Relaxed structures: WRuP2

Shear strain was applied to WRuP2 between [100] and [001]. The strain is the decrease of the right angle between them, in hundredths of a radian. Indices refer to the conventional cell of the ordered crystal (Pmn21). Only the atoms relaxed in the strained cells.

WRuP2 (Pmn21), +1.5% shear strain between [100] and [001], relaxed in PBEsol (GPAW):
{"group": "Pc", "cell": {"a": 3.04, "b": 5.801, "c": 6.885, "beta": 115.34}, "sites": [["P", "2a", 0.5626, 0.0605, 0.058], ["P", "2a", 0.9376, 0.443, 0.9418], ["Ru", "2a", 0.3018, 0.2677, 0.3021], ["W", "2a", 0.1981, 0.2324, 0.6981]]}

WRuP2 (Pmn21), +3% shear strain between [100] and [001], relaxed in PBEsol (GPAW):
{"group": "Pc", "cell": {"a": 3.04, "b": 5.801, "c": 6.844, "beta": 114.64}, "sites": [["P", "2a", 0.5672, 0.0604, 0.058], ["P", "2a", 0.9334, 0.4432, 0.9418], ["Ru", "2a", 0.3014, 0.2676, 0.3021], ["W", "2a", 0.1981, 0.2324, 0.6982]]}

WRuP2 (Pmn21), +4.5% shear strain between [100] and [001], relaxed in PBEsol (GPAW):
{"group": "Pc", "cell": {"a": 3.04, "b": 5.801, "c": 6.803, "beta": 113.94}, "sites": [["P", "2a", 0.5717, 0.0601, 0.0579], ["P", "2a", 0.9292, 0.4436, 0.9418], ["Ru", "2a", 0.3009, 0.2673, 0.302], ["W", "2a", 0.1982, 0.2325, 0.6983]]}
